Crystal record: Ca2MnFeSi2 (P-4m2)

The starting structure is that of LaMnSi (P4/nmm), with half of the Mn replaced by Fe and La replaced by Ca in one ordered arrangement.

Method
The geometry is from PBEsol (VASP, 500 eV cutoff) under symmetry constraints. Values from the machine-learned potential SevenNet-0 follow a separate relaxation.

Computing times, on virtual CPUs of a shared server
Method | k-points | One run
PBEsol (VASP) | 10×10×5 | 5.7 min on 2 CPUs
SevenNet-0 | n/a | under 1 s on 1 CPU
One run is the wall time to compute the 6-atom cell from scratch, at fixed geometry with those k-points, plus any analysis of its bands, orbitals and charges, which differs between methods.

The density of states is a broadened average over interpolated bands, and can be 20% or more from the value at the Fermi level itself. The formation energy's elemental references include antiferromagnetic fcc Mn. The spins were started parallel, and another order may lie lower.

Structure
The crystal is tetragonal (P-4m2). Its primitive cell in POSCAR format:
Ca2MnFeSi2
1.0
0 3.8751 0
0 0 3.8751
7.4858 0 0
Si Ca Mn Fe
2 2 1 1
Direct
0 0.5 0.8249
0.5 0 0.1751
0 0.5 0.3254
0.5 0 0.6746
0 0 0
0.5 0.5 0

Stability
At 0 K, SevenNet-0 finds no imaginary vibration in a supercell of 24 atoms.

Properties
Formation energy (eV/atom): PBEsol gives −0.416, SevenNet-0 gives −0.403
Spin moment per atom (μB): PBEsol gives 0.51
Volume per atom (Å³): PBEsol gives 18.73, SevenNet-0 gives 19.49
Bulk modulus (GPa): SevenNet-0 gives 31
Density of states at E_F (states/eV per atom): PBEsol gives 0.65

It has no band gap in PBEsol.